Relaxed structures: Sn3SiSe8

Biaxial strain was applied to Sn3SiSe8 in the (0001) plane. Positive strain is tensile. The atoms and the rest of the lattice relaxed, so that the only stress is the imposed one.

Sn3SiSe8 (P-3m1), -0.75% biaxial strain in the (0001) plane, relaxed in PBE+D3(BJ) (GPAW):
{"group": "P-3m1", "cell": {"a": 3.714, "c": 24.217}, "sites": [["Se", "2d", "1/3", "2/3", 0.1882], ["Se", "2d", "1/3", "2/3", 0.4431], ["Se", "2d", "1/3", "2/3", 0.6771], ["Se", "2d", "1/3", "2/3", 0.9326], ["Si", "1b", 0, 0, 0.5], ["Sn", "1a", 0, 0, 0], ["Sn", "2c", 0, 0, 0.2556]]}

Sn3SiSe8 (P-3m1), -1.5% biaxial strain in the (0001) plane, relaxed in PBE+D3(BJ) (GPAW):
{"group": "P-3m1", "cell": {"a": 3.686, "c": 24.377}, "sites": [["Se", "2d", "1/3", "2/3", 0.188], ["Se", "2d", "1/3", "2/3", 0.4431], ["Se", "2d", "1/3", "2/3", 0.6774], ["Se", "2d", "1/3", "2/3", 0.9327], ["Si", "1b", 0, 0, 0.5], ["Sn", "1a", 0, 0, 0], ["Sn", "2c", 0, 0, 0.2553]]}

Sn3SiSe8 (P-3m1), -2.25% biaxial strain in the (0001) plane, relaxed in PBE+D3(BJ) (GPAW):
{"group": "P-3m1", "cell": {"a": 3.658, "c": 24.525}, "sites": [["Se", "2d", "1/3", "2/3", 0.1877], ["Se", "2d", "1/3", "2/3", 0.4432], ["Se", "2d", "1/3", "2/3", 0.6778], ["Se", "2d", "1/3", "2/3", 0.9327], ["Si", "1b", 0, 0, 0.5], ["Sn", "1a", 0, 0, 0], ["Sn", "2c", 0, 0, 0.255]]}

Sn3SiSe8 (P-3m1), -2.25% biaxial strain in the (0001) plane, other dimensions held, relaxed in PBE+D3(BJ) (GPAW):
{"group": "P-3m1", "cell": {"a": 3.658, "c": 24.045}, "sites": [["Se", "2d", "1/3", "2/3", 0.1868], ["Se", "2d", "1/3", "2/3", 0.4422], ["Se", "2d", "1/3", "2/3", 0.6763], ["Se", "2d", "1/3", "2/3", 0.9315], ["Si", "1b", 0, 0, 0.5], ["Sn", "1a", 0, 0, 0], ["Sn", "2c", 0, 0, 0.2553]]}
